Relaxed structures: Fe5GaAl2

In Fe5GaAl2, every Al atom was replaced by Zn, Cd, In or Sn. Each began in the structure of Fe5GaAl2, and the atoms and the lattice relaxed within its symmetry.

Fe5GaAl2 (P4/mmm), spin-polarized, relaxed in PBEsol (VASP):
{"group": "P4/mmm", "cell": {"a": 5.638, "c": 5.641}, "sites": [["Al", "1b", 0, 0, 0.5], ["Al", "1c", 0.5, 0.5, 0], ["Al", "2f", 0, 0.5, 0], ["Fe", "1a", 0, 0, 0], ["Fe", "1d", 0.5, 0.5, 0.5], ["Fe", "8r", 0.2495, 0.2495, 0.25], ["Ga", "2e", 0, 0.5, 0.5]]}

Fe5GaSn2 (P4/mmm), spin-polarized, unstable to distortion according to a learned potential, relaxed in r2SCAN (VASP) (doubtful):
{"group": "P4/mmm", "cell": {"a": 6.383, "c": 5.66}, "sites": [["Fe", "1a", 0, 0, 0], ["Fe", "1d", 0.5, 0.5, 0.5], ["Fe", "8r", 0.2551, 0.2551, 0.2727], ["Ga", "2e", 0, 0.5, 0.5], ["Sn", "1b", 0, 0, 0.5], ["Sn", "1c", 0.5, 0.5, 0], ["Sn", "2f", 0, 0.5, 0]]}

Fe5GaCd2 (P4/mmm), held on the lattice of Fe5GaAl2, spin-polarized, relaxed in PBEsol (VASP):
{"group": "P4/mmm", "cell": {"a": 5.638, "c": 5.641}, "sites": [["Cd", "1b", 0, 0, 0.5], ["Cd", "1c", 0.5, 0.5, 0], ["Cd", "2f", 0, 0.5, 0], ["Fe", "1a", 0, 0, 0], ["Fe", "1d", 0.5, 0.5, 0.5], ["Fe", "8r", 0.2549, 0.2549, 0.2691], ["Ga", "2e", 0, 0.5, 0.5]]}
